Relaxed structures: Mg2Sc2Ag3

In Mg2Sc2Ag3, one Sc atom in 8 was replaced by Er, Hf or W. All runs used one cell of 28 atoms, in which the atoms and the lattice relaxed.

Mg2Sc2Ag3 (R-3m), relaxed in HSE06:
{"group": "R-3m", "cell": {"a": 4.852, "c": 21.478}, "sites": [["Ag", "3a", 0, 0, 0], ["Ag", "6c", 0, 0, 0.2568], ["Mg", "6c", 0, 0, 0.1311], ["Sc", "6c", 0, 0, 0.3887]]}

Mg2Sc2Ag3 (R-3m), relaxed in HSE12:
{"group": "R-3m", "cell": {"a": 4.852, "c": 21.462}, "sites": [["Ag", "3a", 0, 0, 0], ["Ag", "6c", 0, 0, 0.2569], ["Mg", "6c", 0, 0, 0.1312], ["Sc", "6c", 0, 0, 0.3888]]}

Hf substituting for Sc in Mg2Sc2Ag3 (R-3m), 1 in 8, relaxed in r2SCAN:
{"group": "R3m", "cell": {"a": 9.649, "c": 21.323}, "sites": [["Ag", "3a", 0, 0, 0.2421], ["Ag", "3a", 0, 0, 0.5001], ["Ag", "3a", 0, 0, 0.7578], ["Ag", "9b", 0.0004, 0.5002, 0.5], ["Ag", "9b", 0.1669, 0.3338, 0.0912], ["Ag", "9b", 0.1679, 0.3358, 0.5757], ["Hf", "3a", 0, 0, 0.8887], ["Mg", "3a", 0, 0, 0.3679], ["Mg", "3a", 0, 0, 0.6315], ["Mg", "9b", 0.0002, 0.5001, 0.3681], ["Mg", "9b", 0.0022, 0.5011, 0.632], ["Sc", "3a", 0, 0, 0.1096], ["Sc", "9b", 0, 0.5, 0.8901], ["Sc", "9b", 0.1668, 0.3336, 0.4437]]}

Hf substituting for Sc in Mg2Sc2Ag3 (R-3m), 1 in 8, relaxed in PBEsol:
{"group": "R3m", "cell": {"a": 9.566, "c": 21.231}, "sites": [["Ag", "3a", 0, 0, 0.242], ["Ag", "3a", 0, 0, 0.5001], ["Ag", "3a", 0, 0, 0.7579], ["Ag", "9b", 0.0002, 0.5001, 0.5], ["Ag", "9b", 0.1668, 0.3336, 0.0914], ["Ag", "9b", 0.1677, 0.3353, 0.5754], ["Hf", "3a", 0, 0, 0.8881], ["Mg", "3a", 0, 0, 0.3684], ["Mg", "3a", 0, 0, 0.6311], ["Mg", "9b", 0, 0.5, 0.3684], ["Mg", "9b", 0.0017, 0.5009, 0.6317], ["Sc", "3a", 0, 0, 0.1103], ["Sc", "9b", 0, 0.5, 0.8895], ["Sc", "9b", 0.1668, 0.3336, 0.4442]]}

Hf substituting for Sc in Mg2Sc2Ag3 (R-3m), 1 in 8, relaxed in HSE06:
{"group": "R3m", "cell": {"a": 9.7, "c": 21.457}, "sites": [["Ag", "3a", 0, 0, 0.2432], ["Ag", "3a", 0, 0, 0.5003], ["Ag", "3a", 0, 0, 0.7572], ["Ag", "9b", 0.0003, 0.5002, 0.4999], ["Ag", "9b", 0.1668, 0.3336, 0.0903], ["Ag", "9b", 0.1678, 0.3355, 0.5763], ["Hf", "3a", 0, 0, 0.8881], ["Mg", "3a", 0, 0, 0.3688], ["Mg", "3a", 0, 0, 0.631], ["Mg", "9b", 0.0017, 0.5009, 0.6313], ["Mg", "9b", 0.1668, 0.3336, 0.7019], ["Sc", "3a", 0, 0, 0.1109], ["Sc", "9b", 0, 0.5, 0.8891], ["Sc", "9b", 0.167, 0.3339, 0.4446]]}

W substituting for Sc in Mg2Sc2Ag3 (R-3m), 1 in 8, relaxed in r2SCAN:
{"group": "R3m", "cell": {"a": 9.588, "c": 21.335}, "sites": [["Ag", "3a", 0, 0, 0.2554], ["Ag", "3a", 0, 0, 0.7391], ["Ag", "3a", 0, 0, 0.9963], ["Ag", "9b", 0.1693, 0.3387, 0.5913], ["Ag", "9b", 0.1723, 0.3446, 0.334], ["Ag", "9b", 0.1726, 0.3452, 0.0772], ["Mg", "3a", 0, 0, 0.1286], ["Mg", "3a", 0, 0, 0.8643], ["Mg", "9b", 0.0106, 0.5053, 0.8693], ["Mg", "9b", 0.0318, 0.5159, 0.1312], ["Sc", "3a", 0, 0, 0.6048], ["Sc", "9b", 0.0002, 0.5001, 0.3922], ["Sc", "9b", 0.1688, 0.3375, 0.9482], ["W", "3a", 0, 0, 0.3816]]}

W substituting for Sc in Mg2Sc2Ag3 (R-3m), 1 in 8, relaxed in PBEsol:
{"group": "R3m", "cell": {"a": 9.505, "c": 21.236}, "sites": [["Ag", "3a", 0, 0, 0.2558], ["Ag", "3a", 0, 0, 0.739], ["Ag", "3a", 0, 0, 0.9968], ["Ag", "9b", 0.1689, 0.3379, 0.5918], ["Ag", "9b", 0.1714, 0.3427, 0.3342], ["Ag", "9b", 0.1725, 0.3449, 0.0764], ["Mg", "3a", 0, 0, 0.1286], ["Mg", "3a", 0, 0, 0.8648], ["Mg", "9b", 0.0094, 0.5047, 0.8694], ["Mg", "9b", 0.0287, 0.5144, 0.1313], ["Sc", "3a", 0, 0, 0.6062], ["Sc", "9b", 0.1667, 0.3333, 0.725], ["Sc", "9b", 0.1683, 0.3366, 0.9476], ["W", "3a", 0, 0, 0.3815]]}

W substituting for Sc in Mg2Sc2Ag3 (R-3m), 1 in 8, relaxed in HSE06:
{"group": "R3m", "cell": {"a": 9.639, "c": 21.431}, "sites": [["Ag", "3a", 0, 0, 0.2539], ["Ag", "3a", 0, 0, 0.7395], ["Ag", "3a", 0, 0, 0.9958], ["Ag", "9b", 0.1698, 0.3395, 0.5908], ["Ag", "9b", 0.1727, 0.3453, 0.0779], ["Ag", "9b", 0.1732, 0.3465, 0.3341], ["Mg", "3a", 0, 0, 0.1276], ["Mg", "3a", 0, 0, 0.8648], ["Mg", "9b", 0.0104, 0.5052, 0.87], ["Mg", "9b", 0.036, 0.518, 0.1305], ["Sc", "3a", 0, 0, 0.605], ["Sc", "9b", 0.0005, 0.5002, 0.3918], ["Sc", "9b", 0.1698, 0.3396, 0.9495], ["W", "3a", 0, 0, 0.3798]]}

W substituting for Sc in Mg2Sc2Ag3 (R-3m), 1 in 8, relaxed in HSE12:
{"group": "R3m", "cell": {"a": 9.641, "c": 21.405}, "sites": [["Ag", "3a", 0, 0, 0.2394], ["Ag", "3a", 0, 0, 0.4957], ["Ag", "3a", 0, 0, 0.7535], ["Ag", "9b", 0.1699, 0.3399, 0.0909], ["Ag", "9b", 0.1724, 0.3448, 0.578], ["Ag", "9b", 0.1737, 0.3474, 0.8341], ["Mg", "3a", 0, 0, 0.3648], ["Mg", "3a", 0, 0, 0.6274], ["Mg", "9b", 0.0104, 0.5052, 0.37], ["Mg", "9b", 0.0372, 0.5186, 0.6302], ["Sc", "3a", 0, 0, 0.1047], ["Sc", "9b", 0.0007, 0.5003, 0.8919], ["Sc", "9b", 0.1702, 0.3405, 0.4498], ["W", "3a", 0, 0, 0.8797]]}
